Relaxed structures: VMoN2

One point defect at a time was put into VMoN2: N vacancy; V vacancy; V-on-Mo antisite. The perfect cell has 36 atoms. Its lattice was held, and the atoms relaxed.

VMoN2 (P-3m1), relaxed in PBE (Quantum ESPRESSO):
{"group": "P-3m1", "cell": {"a": 2.809, "c": 5.484}, "sites": [["Mo", "1a", 0, 0, 0], ["N", "2d", "1/3", "2/3", 0.2645], ["V", "1b", 0, 0, 0.5]]}

A neutral N vacancy in VMoN2 (P-3m1), 36-atom cell, relaxed in PBE (Quantum ESPRESSO):
{"group": "R3m", "cell": {"a": 8.427, "c": 16.452}, "sites": [["Mo", "9b", 0.2217, 0.4434, 0.7772], ["Mo", "9b", 0.222, 0.111, 0.4446], ["Mo", "9b", 0.2222, 0.4443, 0.4444], ["N", "3a", 0, 0, 0.5319], ["N", "3a", 0, 0, 0.8653], ["N", "9b", 0.1101, 0.5551, 0.3571], ["N", "9b", 0.1108, 0.2216, 0.0231], ["N", "9b", 0.1108, 0.2216, 0.3546], ["N", "18c", 0.0006, 0.3295, 0.1992], ["V", "9b", 0.2166, 0.4332, 0.9466], ["V", "9b", 0.2203, 0.1102, 0.6111], ["V", "9b", 0.2216, 0.1108, 0.9439]]}

A neutral V vacancy in VMoN2 (P-3m1), 36-atom cell, relaxed in PBE (Quantum ESPRESSO):
{"group": "R-3m", "cell": {"a": 8.427, "c": 16.452}, "sites": [["Mo", "3b", 0, 0, 0.5], ["Mo", "6c", 0, 0, 0.1586], ["Mo", "18g", 0, 0.3324, 0.5], ["N", "18h", 0.1052, 0.5526, 0.5862], ["N", "18h", 0.1108, 0.5554, 0.921], ["N", "18h", 0.111, 0.5555, 0.2562], ["V", "6c", 0, 0, 0.3295], ["V", "18f", 0, 0.333, 0]]}

A neutral V-on-Mo antisite in VMoN2 (P-3m1), 36-atom cell, relaxed in PBE (Quantum ESPRESSO):
{"group": "R-3m", "cell": {"a": 8.427, "c": 16.452}, "sites": [["Mo", "6c", 0, 0, 0.3328], ["Mo", "18f", 0, 0.3334, 0], ["N", "18h", 0.1097, 0.2194, 0.0863], ["N", "18h", 0.111, 0.222, 0.4217], ["N", "18h", 0.1111, 0.2222, 0.755], ["V", "3a", 0, 0, 0], ["V", "3b", 0, 0, 0.5], ["V", "6c", 0, 0, 0.1646], ["V", "18g", 0, 0.3338, 0.5]]}
